Relaxed structures: Ti8Al2C3N3

In Ti8Al2C3N3, every Ti atom was replaced by V or Hf. Each began in the structure of Ti8Al2C3N3, and the atoms and the lattice relaxed within its symmetry.

V8Al2C3N3 (P3m1), held on the lattice of Ti8Al2C3N3, relaxed in PBE (VASP):
{"group": "P3m1", "cell": {"a": 3.041, "c": 23.496}, "sites": [["Al", "1a", 0, 0, 0.7506], ["Al", "1c", "2/3", "1/3", 0.2493], ["C", "1a", 0, 0, 0.3939], ["C", "1c", "2/3", "1/3", 0.6051], ["C", "1c", "2/3", "1/3", 0.896], ["N", "1a", 0, 0, 0.1058], ["N", "1b", "1/3", "2/3", 0.002], ["N", "1b", "1/3", "2/3", 0.4995], ["V", "1a", 0, 0, 0.5542], ["V", "1a", 0, 0, 0.9463], ["V", "1b", "1/3", "2/3", 0.1458], ["V", "1b", "1/3", "2/3", 0.3504], ["V", "1b", "1/3", "2/3", 0.6486], ["V", "1b", "1/3", "2/3", 0.8524], ["V", "1c", "2/3", "1/3", 0.0556], ["V", "1c", "2/3", "1/3", 0.4447]]}
